Relaxed structures: ZrO2

The amount of Nb in ZrO2 was varied, by putting it in place of one Zr atom in cells of 24 and 12 atoms. In each cell the atoms and the lattice relaxed.

Nb substituting for Zr in ZrO2 (P21/c), 12.5% Nb, spin-polarized, relaxed in PBE (Quantum ESPRESSO):
24
Lattice="4.2672 0.021 5.2715 -5.1551 5.2037 0.0346 -5.1921 -5.2403 0.0229" pbc="T T T"
O -2.384 1.328 0.14
O -7.5 1.3 0.17
O -5.679 -0.898 0.788
O -0.463 -0.923 0.79
Zr -3.938 0.21 1.131
Zr -9.098 0.195 1.157
Zr -1.699 -2.385 1.545
Zr -1.693 2.826 1.546
O -5.154 -3.514 1.868
O -5.136 1.677 1.909
O -3.276 3.927 2.549
O -3.274 -1.273 2.552
O -2.814 -3.961 2.786
O -2.731 1.255 2.797
O -0.898 3.556 3.42
O -0.955 -1.688 3.458
Zr -4.41 -2.853 3.774
Zr -4.351 2.333 3.798
Nb -2.132 -0.26 4.208
Zr 3.026 -0.216 4.169
O -0.487 0.931 4.495
O -5.627 0.911 4.55
O -3.72 -1.33 5.181
O 1.434 -1.337 5.167

Nb substituting for Zr in ZrO2 (P21/c), 25% Nb, spin-polarized, relaxed in PBE (Quantum ESPRESSO):
12
Lattice="5.1542 0.0348 -0.0405 0.0354 5.2083 0.013 -0.9151 0.007 5.2865" pbc="T T T"
O 2.813 1.338 0.104
O 4.685 4.366 0.739
Zr 1.241 0.232 1.092
Zr 3.469 2.85 1.513
O 0.063 1.733 1.848
O 1.897 3.954 2.533
O 2.44 1.276 2.752
O 4.227 3.578 3.409
Zr 0.807 2.357 3.751
Nb 3.051 4.986 4.178
O -0.501 0.932 4.48
O 1.454 3.9 5.155
